Monoclinic YMo2W2Cu3O12 from first principles

YMo2W2Cu3O12 was derived from YCr4Cu3O12 (Im-3) by replacing Cr by W, then replacing 50% of the W by Mo in an ordered pattern.

Structure relaxed by r2SCAN in our DFT code. Relaxed separately: the hybrid HSE06 (our DFT code) and PBEsol (our DFT code).

Computing times, on virtual CPUs of a shared AMD EPYC server
Method | k-points | One run
r2SCAN (our DFT code) | 7×7×7 | 2.2 min on 6 CPUs
r2SCAN (VASP) | 7×7×7 | not given
PBEsol (our DFT code) | 7×7×7 | 81 s on 4 CPUs
r2SCAN (our DFT code, second run) | 7×7×7 | 72 s on 4 CPUs
HSE03 (our DFT code) | 7×7×7 | 2.7 min on 16 CPUs
HSE06 (our DFT code) | 7×7×7 | 2.6 min on 16 CPUs
PBEsol+DMFT (w2dynamics) | 6×6×6 | not given
One run is the wall time to compute the 20-atom cell from scratch, at fixed geometry with those k-points, plus any analysis of its bands, orbitals and charges, which differs between methods. DMFT's k-points and times are for primitive cells, which can have fewer atoms, and one run covers its bands and all the iterations of its loop.

r2SCAN tends to overstate a metal's moments. HSE06 tends to make a metal's bands too wide and its moments too large, so a GGA is often nearer to measurement. The density of states is a broadened average over interpolated bands, and can be 20% or more from the value at the Fermi level itself. The spins were started parallel, and another order may lie lower.

Property | r2SCAN | HSE06 | PBEsol
Formation energy (eV/atom) | −1.873 | −1.714 | n/a
Spin moment per atom (μB) | 0.22 | 0.23 | 0.03
Volume per atom (Å³) | 10.96 | 11.05 | n/a
Density of states within 0.4 eV of E_F (states/eV per atom) | 0.30 | 0.13 | 0.48

It has no band gap in r2SCAN, and the states at the Fermi level are mainly W d and Mo d. It has none in HSE03 or HSE06 either. Dynamical mean-field theory (PBEsol+DMFT in w2dynamics; U = 9.4 eV and J = 0.98 eV on Cu d; U = 3.7 eV and J = 0.53 eV on Mo d; a static U of 8 eV on O p) describes the paramagnet at 600 K. Such results depend on U and J, and a gap is typically 0.6 eV off. The paramagnet is an insulator, whose states are 73% Mo and Cu d just below the gap and 23% just above. It has a gap of about 0.3 eV and unscreened d moments of up to 2.5 μB.

At 0 K, the machine-learned potential MACE-MPA-0 finds it unstable, with imaginary vibration at the zone centre (down to 26i cm⁻¹). Its r2SCAN energy of mixing from YW4Cu3O12 and YMo4Cu3O12 in the Im-3 structure is −49 meV/atom.

data_YMo2W2Cu3O12
_symmetry_space_group_name_H-M 'C2/m'
_symmetry_Int_Tables_number 12
_cell_length_a 10.615
_cell_length_b 7.539
_cell_length_c 7.599
_cell_angle_alpha 90
_cell_angle_beta 133.9
_cell_angle_gamma 90
loop_
_atom_site_label
_atom_site_fract_x
_atom_site_fract_y
_atom_site_fract_z
O1 0.4919 0.2093 0.1678
O2 0.2934 0.1807 0.2835
O3 0.8068 0 0.0985
O4 0.156 0 0.4435
W1 0.25 0.25 0
Mo1 0.25 0.25 0.5
Cu1 0 0.5 0.5
Cu2 0 0 0.5
Cu3 0 0.5 0
Y1 0 0 0